Monoclinic Ag2CdP2S6 from first principles

The starting structure is a calculated one from the Materials Cloud three-dimensional crystals database, as copied in the data set Massive Atomic Diversity.

HSE06+D3: hybrid DFT (VASP), gave the structure
r2SCAN+D3(BJ): meta-GGA DFT (our DFT code), relaxed for itself
MACE-MPA-0+D3(BJ): machine-learned potential, relaxed for itself

Computing times, on virtual CPUs of a shared AMD EPYC server
Method | k-points | One run
HSE06+D3 (VASP) | 3×3×2 | not given
r2SCAN+D3(BJ) (our DFT code) | 4×4×2 | 73 s on 2 CPUs
r2SCAN+D4 (VASP) | 4×4×2 | not given
HLE17 (VASP) | 4×4×2 | not given
HSE03 (VASP) | 3×3×2 | not given
MACE-MPA-0+D3(BJ) | n/a | under 1 s on 1 CPU
One run is the wall time to compute the 22-atom cell from scratch, at fixed geometry with those k-points, plus any analysis of its bands, orbitals and charges, which differs between methods. Semilocal runs correct the energies, forces and stresses of HSE06+D3 (VASP) and HSE03 (VASP) for a coarse k-mesh, and a single run's time leaves them out.

The formation energy's elemental references include orthorhombic P and the S8 molecule. HSE06+D3 (VASP): In tests on layered crystals, this functional mostly had a layer's own lattice within 1%, but put the layers 2 to 3% too far apart. The HSE06+D3 k-mesh is coarse, which can put its gap about 0.05 eV off.

data_Ag2CdP2S6
_symmetry_space_group_name_H-M 'C2/c'
_symmetry_Int_Tables_number 15
_cell_length_a 6.415
_cell_length_b 11.087
_cell_length_c 13.663
_cell_angle_alpha 90
_cell_angle_beta 98.57
_cell_angle_gamma 90
loop_
_atom_site_label
_atom_site_fract_x
_atom_site_fract_y
_atom_site_fract_z
P1 0.0307 0.2468 0.3335
S1 0.0665 0.4071 0.119
S2 0.1362 0.1092 0.1192
S3 0.3433 0.2241 0.3763
Ag1 0.4552 0.4133 0.1307
Cd1 0 0.5776 0.25

At 0 K, rVV10 in our DFT code finds no imaginary vibration at the zone centre.

Property | HSE06+D3 | r2SCAN+D3(BJ) | MACE-MPA-0+D3(BJ)
Band gap (eV) | 3.00 | 2.29 | n/a
Formation energy (eV/atom) | n/a | −0.461 | −0.366
Volume per atom (Å³) | 21.84 | 21.34 | 21.30
Bulk modulus (GPa) | n/a | n/a | 43
Harmonic-mean electron mass (m_e) | 0.285 | 0.286 | n/a

In HSE06+D3 the gap is direct; the valence edge is mainly S p.

The measured band gap is 2.49 eV at 298 K (quoted by Dudarev, 2023), while HSE06+D3 gives 3.00 eV.